Relaxed structures: BP

Biaxial strain was applied to BP in the (11-20) plane. Positive strain is tensile. The atoms and the rest of the lattice relaxed, so that the only stress is the imposed one.

BP (P63mc), +0.75% biaxial strain in the (11-20) plane, relaxed in HSE06 (our DFT code):
{"group": "Cmc2_1", "cell": {"a": 3.178, "b": 5.554, "c": 5.317}, "sites": [["B", "4a", 0, 0.3336, 0.4999], ["P", "4a", 0, 0.3336, 0.1259]]}

BP (P63mc), +0.75% biaxial strain in the (11-20) plane, relaxed in PBEsol (Quantum ESPRESSO):
{"group": "Cmc2_1", "cell": {"a": 3.173, "b": 5.545, "c": 5.311}, "sites": [["B", "4a", 0, 0.3337, 0.4998], ["P", "4a", 0, 0.3336, 0.126]]}

BP (P63mc), +0.75% biaxial strain in the (11-20) plane, relaxed in r2SCAN (our DFT code):
{"group": "Cmc2_1", "cell": {"a": 3.187, "b": 5.568, "c": 5.335}, "sites": [["B", "4a", 0, 0.3336, 0.4999], ["P", "4a", 0, 0.3336, 0.1259]]}

BP (P63mc), +0.75% biaxial strain in the (11-20) plane, relaxed in LDA (VASP):
{"group": "Cmc2_1", "cell": {"a": 3.159, "b": 5.521, "c": 5.29}, "sites": [["B", "4a", 0, 0.3337, 0.4998], ["P", "4a", 0, 0.3336, 0.126]]}

BP (P63mc), +0.75% biaxial strain in the (11-20) plane, relaxed in WC (SIESTA):
{"group": "Cmc2_1", "cell": {"a": 3.202, "b": 5.598, "c": 5.356}, "sites": [["B", "4a", 0, 0.3337, 0.4998], ["P", "4a", 0, 0.3337, 0.126]]}

BP (P63mc), +1.5% biaxial strain in the (11-20) plane, relaxed in HSE06 (our DFT code):
{"group": "Cmc2_1", "cell": {"a": 3.174, "b": 5.596, "c": 5.356}, "sites": [["B", "4a", 0, 0.3339, 0.4998], ["P", "4a", 0, 0.3338, 0.126]]}

BP (P63mc), +1.5% biaxial strain in the (11-20) plane, relaxed in PBEsol (Quantum ESPRESSO):
{"group": "Cmc2_1", "cell": {"a": 3.168, "b": 5.587, "c": 5.351}, "sites": [["B", "4a", 0, 0.334, 0.4997], ["P", "4a", 0, 0.3339, 0.1261]]}

BP (P63mc), +1.5% biaxial strain in the (11-20) plane, relaxed in r2SCAN (our DFT code):
{"group": "Cmc2_1", "cell": {"a": 3.183, "b": 5.61, "c": 5.375}, "sites": [["B", "4a", 0, 0.3338, 0.4998], ["P", "4a", 0, 0.3338, 0.126]]}

BP (P63mc), +1.5% biaxial strain in the (11-20) plane, relaxed in LDA (VASP):
{"group": "Cmc2_1", "cell": {"a": 3.154, "b": 5.562, "c": 5.329}, "sites": [["B", "4a", 0, 0.334, 0.4997], ["P", "4a", 0, 0.3338, 0.1261]]}

BP (P63mc), +1.5% biaxial strain in the (11-20) plane, relaxed in WC (SIESTA):
{"group": "Cmc2_1", "cell": {"a": 3.197, "b": 5.64, "c": 5.396}, "sites": [["B", "4a", 0, 0.3339, 0.4997], ["P", "4a", 0, 0.334, 0.1261]]}

BP (P63mc), +2.25% biaxial strain in the (11-20) plane, relaxed in HSE06 (our DFT code):
{"group": "Cmc2_1", "cell": {"a": 3.171, "b": 5.637, "c": 5.396}, "sites": [["B", "4a", 0, 0.3341, 0.4998], ["P", "4a", 0, 0.334, 0.126]]}

BP (P63mc), +2.25% biaxial strain in the (11-20) plane, relaxed in PBEsol (Quantum ESPRESSO):
{"group": "Cmc2_1", "cell": {"a": 3.164, "b": 5.628, "c": 5.39}, "sites": [["B", "4a", 0, 0.3342, 0.4996], ["P", "4a", 0, 0.3341, 0.1262]]}

BP (P63mc), +2.25% biaxial strain in the (11-20) plane, relaxed in r2SCAN (our DFT code):
{"group": "Cmc2_1", "cell": {"a": 3.18, "b": 5.651, "c": 5.415}, "sites": [["B", "4a", 0, 0.334, 0.4998], ["P", "4a", 0, 0.334, 0.126]]}

BP (P63mc), +2.25% biaxial strain in the (11-20) plane, relaxed in LDA (VASP):
{"group": "Cmc2_1", "cell": {"a": 3.15, "b": 5.603, "c": 5.368}, "sites": [["B", "4a", 0, 0.3342, 0.4996], ["P", "4a", 0, 0.3341, 0.1262]]}

BP (P63mc), +2.25% biaxial strain in the (11-20) plane, relaxed in WC (SIESTA):
{"group": "Cmc2_1", "cell": {"a": 3.193, "b": 5.682, "c": 5.436}, "sites": [["B", "4a", 0, 0.3342, 0.4996], ["P", "4a", 0, 0.3342, 0.1262]]}

BP (P63mc), +2.25% biaxial strain in the (11-20) plane, other dimensions held, relaxed in HSE06 (our DFT code):
{"group": "Cmc2_1", "cell": {"a": 3.183, "b": 5.637, "c": 5.396}, "sites": [["B", "4a", 0, 0.334, 0.4998], ["P", "4a", 0, 0.3339, 0.126]]}

BP (P63mc), +2.25% biaxial strain in the (11-20) plane, other dimensions held, relaxed in PBEsol (Quantum ESPRESSO):
{"group": "Cmc2_1", "cell": {"a": 3.178, "b": 5.628, "c": 5.39}, "sites": [["B", "4a", 0, 0.334, 0.4997], ["P", "4a", 0, 0.334, 0.1261]]}

BP (P63mc), +2.25% biaxial strain in the (11-20) plane, other dimensions held, relaxed in r2SCAN (our DFT code):
{"group": "Cmc2_1", "cell": {"a": 3.191, "b": 5.651, "c": 5.415}, "sites": [["B", "4a", 0, 0.3339, 0.4998], ["P", "4a", 0, 0.3339, 0.126]]}

BP (P63mc), +2.25% biaxial strain in the (11-20) plane, other dimensions held, relaxed in LDA (VASP):
{"group": "Cmc2_1", "cell": {"a": 3.164, "b": 5.603, "c": 5.368}, "sites": [["B", "4a", 0, 0.334, 0.4997], ["P", "4a", 0, 0.334, 0.1261]]}

BP (P63mc), +2.25% biaxial strain in the (11-20) plane, other dimensions held, relaxed in WC (SIESTA):
{"group": "Cmc2_1", "cell": {"a": 3.208, "b": 5.682, "c": 5.436}, "sites": [["B", "4a", 0, 0.334, 0.4997], ["P", "4a", 0, 0.3341, 0.1261]]}
